Magnetic moments of Rb2Ni4Zn2O7 (P42/mnm)

The starting structure is that of K2Zn6O7 (P42nm), with the Zn on one of its sites replaced by Ni, and K replaced by Rb.

Method
VASP relaxed the atoms and the lattice in PBE+U, with PBE PAW potentials (O, Ni_pv, Zn, Rb_sv), a 520 eV cutoff, Gaussian smearing of 0.05 eV, U = 6.2 eV on Ni d and 2×2×6 k-points along the computed cell's own vectors. r2SCAN was run once at that geometry, with no U, from the same starting spins. The spins are collinear and spin–orbit coupling is left out, so no moment has an orbital part. An atom's moment is the part within a sphere round it, so the atoms' moments needn't add up to the cell's. In a test, such moments on V to Ni lay typically 0.2 to 0.4 μB from measured ordered moments. In a test, a search of spin orders like the one below ended with antiparallel spins for three in four known antiferromagnets, and with parallel ones for seven in eight ferromagnets.

Computing times, on virtual CPUs of a shared server
Method | k-points | Work | Runs | Total CPU time
PBE+U (VASP) | 2×2×6 | 1 cell of 30 atoms, relaxed | 8 | 11 h
r2SCAN (VASP) | 2×2×6 | 1 cell of 30 atoms, fixed geometry | 1 | 2.3 h
A total includes any relaxation, mostly from another method's geometry, and further runs for band edges, spin states, other properties or references, whose cells and meshes can differ.

The PBE+U formation energy is against the pure elements, each relaxed by the same method but with no U on Ni. It includes the fitted corrections of Wang et al. (2021) that the Materials Project uses: −0.687 eV for each O and −2.541 eV for each Ni. In a test on known compounds, such values lay typically 0.05 eV per atom from measured enthalpies, and over 0.18 in one case of ten. It doesn't show whether the crystal is stable against other compounds.

Results
Property | Method and value
Net spin moment of the 30-atom cell | PBE+U gives 0.00 μB, r2SCAN gives 0.00 μB
Formation energy | PBE+U gives −1.301 eV/atom
Volume | PBE+U gives 13.38 Å³ per atom

In PBE+U the state given has antiparallel spins that cancel, and a gap at the computed k-points. Its spins started with sizes of 3 μB on Ni. The crystal was first relaxed from a start with parallel spins, and two other patterns of signs were then tried at that geometry. The lower lay 13 meV per atom of Ni below the first state, so it was relaxed in its turn and is the one given. The first had parallel spins, with a net moment of 16.00 μB for this cell. An order that wasn't tried may lie lower. The relaxation kept the symmetry of the atoms and their starting spins. Any distortions of under 0.02 Å were then averaged out. The crystal started in the space group P42nm and ended in P42/mnm. That change may belong to this one state at 0 K, and need not be seen in a sample.

Structure
The crystal is tetragonal (P42/mnm). Its 30-atom cell in fractional coordinates:
a, b, c = 10.287, 10.287, 3.793 Å; α, β, γ = 90°, 90°, 90°
O 0.0345 0.3332 0.5009
O 0.1668 0.5345 0.0009
O 0.3332 0.0345 0.5009
O 0.8332 0.4655 0.0009
O 0.694 0.306 0.5009
O 0.5 0.5 0.0009
O 0.194 0.194 0.0009
O 0.306 0.694 0.5009
O 0.806 0.806 0.0009
O 0.9655 0.6668 0.5009
O 0.4655 0.8332 0.0009
O 0 0 0.5009
O 0.6668 0.9655 0.5009
O 0.5345 0.1668 0.0009
Ni 0.5865 0.1414 0.5009
Ni 0.0865 0.3586 0.0009
Ni 0.1414 0.5865 0.5009
Ni 0.9135 0.6414 0.0009
Ni 0.3586 0.0865 0.0009
Ni 0.4135 0.8586 0.5009
Ni 0.6414 0.9135 0.0009
Ni 0.8586 0.4135 0.5009
Zn 0.8675 0.8675 0.5009
Zn 0.6325 0.3675 0.0009
Zn 0.1325 0.1325 0.5009
Zn 0.3675 0.6325 0.0009
Rb 0.3602 0.3602 0.5009
Rb 0.8602 0.1398 0.0009
Rb 0.6398 0.6398 0.5009
Rb 0.1398 0.8602 0.0009

Spin moments in μB, in the same order of atoms:
PBE+U: −0.10 −0.10 0.10 −0.10 0.00 0.00 0.00 0.00 0.00 −0.10 0.10 0.00 0.10 0.10 1.76 −1.76 −1.76 −1.76 1.76 1.76 1.76 −1.76 0.00 0.00 0.00 0.00 0.00 0.00 0.00 0.00
r2SCAN: −0.18 −0.18 0.18 −0.18 0.00 0.00 0.00 0.00 0.00 −0.18 0.18 0.00 0.18 0.18 1.60 −1.60 −1.60 −1.60 1.60 1.60 1.60 −1.60 0.00 0.00 0.00 0.00 0.00 0.00 0.00 0.00